Computed properties of BiSb3In4O12 (Pm)

This crystal was modelled from BiInO3 (Pnma) by replacing 75% of the Bi by Sb in an ordered pattern.

Method
The DFT code relaxed the cell in r2SCAN, with the DFT code's soft PAW datasets, plane waves to 500 eV, Gaussian smearing of 0.02 eV. A copy was also relaxed with the hybrid HSE06 and PBEsol.

Computing times, on virtual CPUs of a shared AMD EPYC server
Method | k-points | One run
r2SCAN | 3×3×4 | 84 s on 1 CPU
PBEsol | 3×3×4 | 44 s on 1 CPU
r2SCAN+D4 | 3×3×4 | 48 s on 1 CPU
HSE06 | 3×3×3 | 1.8 min on 2 CPUs
HSE12 | 3×3×3 | 2.1 min on 2 CPUs
One run is the wall time to compute the 20-atom cell from scratch, at fixed geometry with those k-points, plus any analysis of its bands, orbitals and charges, which differs between methods. Semilocal runs correct the energies, forces and stresses of HSE06 and HSE12 for a coarse k-mesh, and a single run's time leaves them out.

Spin-orbit coupling is left out of the properties listed below, though the crystal holds Bi and Sb. The HSE06 k-mesh is coarse, which can put its gap about 0.05 eV off.

Structure
The crystal is monoclinic (Pm). Its primitive cell in extended XYZ format, in Å:
20
Lattice="6.1343 0 -0.0459 0 8.0353 0 -0.0432 0 5.4942" pbc="T T T"
O 2.821 2.009 3.461
O 3.338 6.027 1.877
O 0.243 6.027 0.89
O 5.783 2.009 4.599
O 1.051 4.524 3.552
O 4.967 3.464 1.843
O 1.957 3.601 0.832
O 4.141 4.509 4.675
O 4.141 7.544 4.675
O 1.957 0.416 0.832
O 4.967 0.554 1.843
O 1.051 7.529 3.552
In 0.042 8.015 0.007
In 3.018 8.024 2.727
In 3.018 4.029 2.727
In 0.042 4.038 0.007
Sb 0.056 2.009 2.655
Sb 5.989 6.027 2.807
Sb 2.928 6.027 5.401
Bi 3.311 2.009 0.07

Properties
Property | Method and value
Band gap (eV) | r2SCAN gives 2.33, HSE06 gives 2.97, PBEsol gives 1.83
Formation energy (eV/atom) | r2SCAN gives −1.507, HSE06 gives −1.312, PBEsol gives −1.401
Volume per atom (Å³) | r2SCAN gives 13.54, HSE06 gives 13.48, PBEsol gives 13.40
Mean static permittivity | r2SCAN gives 23.9, PBEsol gives 37.0

In r2SCAN the gap is indirect; the valence edge is mainly O p and Sb s.

Stability
At 0 K, r2SCAN finds no imaginary vibration at the zone centre. Its r2SCAN energy of mixing from BiInO3 and SbInO3 in the Pnma structure is +4 meV/atom.